SnGe2Si21 (Cmm2)

SnGe2Si21 was built from GeSi7 (Cmm2; itself made from Si by substitution) by replacing 33.3% of the Ge by Sn in an ordered pattern.

Method
VASP relaxed the cell in PBE, with PBE PAW potentials (Si, Ge_d, Sn_d), a 500 eV cutoff, Gaussian smearing of 0.02 eV. That geometry also served for the hybrid HSE06@PBE (GPAW). A copy was also relaxed with the machine-learned potential PET-MAD-S 1.6.

Computing times, on virtual CPUs of a shared server
Method | k-points | One run
PBE (VASP) | 3×3×2 | not given
GLLB-SC (GPAW) | 3×3×2 | 3.3 min on 2 CPUs
HSE06@PBE (GPAW) | 2×2×1 | 69 s on 4 CPUs
PET-MAD-S 1.6 | n/a | under 1 s on 1 CPU
One run is the wall time to compute the 24-atom cell from scratch, at fixed geometry with those k-points, plus any analysis of its bands, orbitals and charges, which differs between methods.

The HSE06@PBE k-mesh misses a band edge, which was reached by a step of 0.16 eV along the PBE bands.

Structure
The crystal is orthorhombic, Cmm2 (No. 35), with a = 9.527 Å, b = 11.721 Å, c = 9.627 Å. Its sites are Si 4e (0, 0.3220, 0.837), 2a (0, 0, 0.824), 4d (0.179, 0, 0.000), 8f (0.320, 0.1673, 0.008), 2b (0, 1/2, 0.322), 4e (0, 0.1677, 0.316), 4e (0, 0.3358, 0.181), 2a (0, 0, 0.177), 4d (0.313, 0, 0.487), 8f (0.178, 0.1678, 0.491); Sn 2b (0, 1/2, 0.685); Ge 4e (0, 0.1651, 0.677).

Stability
At 0 K, PET-MAD-S 1.6 finds no imaginary vibration at the zone centre. In PBE it is unstable against its elements.

Properties
Method | Band gap (eV) | Formation energy (eV/atom) | Volume per atom (Å³) | Bulk modulus (GPa)
PBE | 0.21 | 0.126 | 22.40 | n/a
HSE06@PBE | 0.70 | n/a | n/a | n/a
PET-MAD-S 1.6 | n/a | 0.144 | 22.08 | 77